Relaxed structures: TaWS4

One point defect at a time was put into TaWS4: S vacancy (next to 3 W); W-on-Ta antisite; W vacancy. The perfect cell has 24 atoms. Its lattice was held, and the atoms relaxed.

A neutral W-on-Ta antisite in TaWS4 (P-6m2), 24-atom cell, relaxed in PBE+D3(BJ) (GPAW):
{"group": "P-6m2", "cell": {"a": 6.456, "c": 12.014}, "sites": [["S", "2g", 0, 0, 0.1288], ["S", "2h", "1/3", "2/3", 0.3653], ["S", "6n", 0.3302, 0.1651, 0.3696], ["S", "6n", 0.5, 0, 0.1288], ["Ta", "3k", 0.006, 0.503, 0.5], ["W", "1b", 0, 0, 0.5], ["W", "1c", "1/3", "2/3", 0], ["W", "3j", 0.3333, 0.1667, 0]]}
